Trigonal Hf2Ta3VC6 from first principles

The starting structure is that of TaC (Fm-3m), with 1/6 of the Ta replaced by V and 1/3 of the Ta replaced by Hf in one ordered arrangement.

Structure relaxed by r2SCAN in our DFT code. Relaxed separately: the hybrid HSE06 (our DFT code) and PBEsol (our DFT code).

Computing times, on virtual CPUs of a shared AMD EPYC server
Method | k-points | One run
r2SCAN (our DFT code) | 13×13×2 | 59 s on 1 CPU
r2SCAN (VASP) | 13×13×2 | not given
PBEsol (our DFT code) | 13×13×2 | 38 s on 1 CPU
r2SCAN+SOC (our DFT code) | 13×13×2 | 2 min on 2 CPUs
HSE06 (our DFT code) | 12×12×2 | 62 s on 6 CPUs
PBEsol+DMFT (w2dynamics) | 14×14×2 | not given
One run is the wall time to compute the 12-atom cell from scratch, at fixed geometry with those k-points, plus any analysis of its bands, orbitals and charges, which differs between methods. DMFT's k-points and times are for primitive cells, which can have fewer atoms, and one run covers its bands and all the iterations of its loop.

The formation energy's elemental references include diamond-cubic C. HSE06 tends to make a metal's bands too wide and its moments too large, so a GGA is often nearer to measurement. The density of states is a broadened average over interpolated bands, and can be 20% or more from the value at the Fermi level itself.

data_Hf2Ta3VC6
_symmetry_space_group_name_H-M 'P3m1'
_symmetry_Int_Tables_number 156
_cell_length_a 3.172
_cell_length_b 3.172
_cell_length_c 15.393
_cell_angle_alpha 90
_cell_angle_beta 90
_cell_angle_gamma 120
loop_
_atom_site_label
_atom_site_fract_x
_atom_site_fract_y
_atom_site_fract_z
C1 0.6667 0.3333 0.0814
C2 0 0 0.2481
C3 0.3333 0.6667 0.4254
C4 0.6667 0.3333 0.5903
C5 0 0 0.7398
C6 0.3333 0.6667 0.9162
V1 0.3333 0.6667 0.6632
Hf1 0.6667 0.3333 0.3365
Hf2 0.6667 0.3333 0.8244
Ta1 0 0 0.9997
Ta2 0.3333 0.6667 0.1642
Ta3 0 0 0.5108

At 0 K, the machine-learned potential PET-OMAD-S finds no imaginary vibration in a supercell of 48 atoms.

Formation energy (eV/atom): r2SCAN gives −0.847, HSE06 gives −0.814, PBEsol gives −0.762
Volume per atom (Å³): r2SCAN gives 11.18, HSE06 gives 11.08, PBEsol gives 10.98
Bulk modulus (GPa): PBEsol gives 304
Density of states within 0.4 eV of E_F (states/eV per atom): r2SCAN gives 0.29, HSE06 gives 0.23, PBEsol gives 0.31
Shear modulus (GPa): PBEsol gives 217
Debye temperature from elasticity (K): PBEsol gives 607

It has no band gap in r2SCAN. It has none in HSE06 either. Dynamical mean-field theory (PBEsol+DMFT in w2dynamics; U = 4.9 eV and J = 0.64 eV on V d) describes the paramagnet at 600 K. Such results depend on U and J. The paramagnet is a Fermi liquid. It has a mass enhancement of 1.1 and no large unscreened d moment.